Relaxed structures: WSSe

One point defect at a time was put into a sheet of WSSe: S vacancy; S-on-Se antisite. The perfect cell has 36 atoms. Its lattice was held, and the atoms relaxed.

A neutral S vacancy in a sheet of WSSe, 36-atom cell, relaxed in PBEsol (GPAW):
35
Lattice="-9.6204 5.5543 0 0 -11.1086 0 0 0 16.2615" pbc="T T F"
Se -8.017 -4.629 6.415
Se -1.597 -10.167 6.507
Se -3.207 -7.406 6.535
Se -0.011 -7.42 6.507
Se -4.817 -4.612 6.507
Se -1.603 -4.629 6.539
Se -6.403 -1.865 6.507
Se -3.207 -1.852 6.535
Se -8.017 0.926 6.535
Se -4.81 0.926 6.539
Se -9.603 3.701 6.507
Se -6.431 3.701 6.507
W -3.2 -9.256 8.24
W -4.836 -6.465 8.217
W -1.601 -6.487 8.24
W -8.017 -6.406 8.167
W -9.556 -3.74 8.167
W -6.478 -3.74 8.167
W -3.214 -3.702 8.24
W -8.017 -0.956 8.217
W -4.813 -0.932 8.24
W -1.577 -0.911 8.217
W -9.616 1.857 8.24
W -6.418 1.857 8.24
S -1.523 -10.177 9.739
S -6.459 -7.339 9.739
S -4.89 -4.623 9.739
S -9.585 -1.924 9.739
S -6.449 -1.924 9.739
S -9.575 3.77 9.739
S -3.226 -7.395 9.764
S -1.603 -4.629 9.777
S -3.188 -1.84 9.764
S -8.017 0.904 9.764
S -4.81 0.926 9.777

A neutral S-on-Se antisite in a sheet of WSSe, 36-atom cell, relaxed in PBEsol (GPAW):
36
Lattice="-9.6204 5.5543 0 0 -11.1086 0 0 0 16.2615" pbc="T T F"
Se -1.584 -10.182 6.507
Se -6.424 -7.389 6.507
Se -3.208 -7.405 6.5
Se -4.83 -4.628 6.507
Se -1.603 -4.629 6.498
Se -9.611 -1.869 6.507
Se -6.423 -1.869 6.507
Se -3.206 -1.851 6.5
Se -8.017 0.925 6.5
Se -4.81 0.926 6.498
Se -9.61 3.719 6.507
S -8.017 -4.629 6.685
W -8.017 -6.46 8.227
W -4.81 -6.48 8.213
W -1.601 -6.483 8.206
W -9.603 -3.713 8.227
W -6.431 -3.713 8.227
W -3.21 -3.704 8.206
W 0.001 -3.699 8.206
W -8.017 -0.926 8.213
W -4.813 -0.928 8.206
W -1.603 -0.926 8.213
W -6.414 1.855 8.206
W -3.203 1.85 8.206
S -3.203 -7.408 9.742
S 0 -7.403 9.749
S -4.807 -4.63 9.749
S -1.603 -4.629 9.739
S -3.211 -1.854 9.742
S -0.003 -1.853 9.749
S -6.414 -1.848 9.749
S -8.017 0.931 9.742
S -4.81 0.926 9.739
S -1.606 0.924 9.749
S -6.411 3.701 9.749
S -8.017 -4.629 9.794
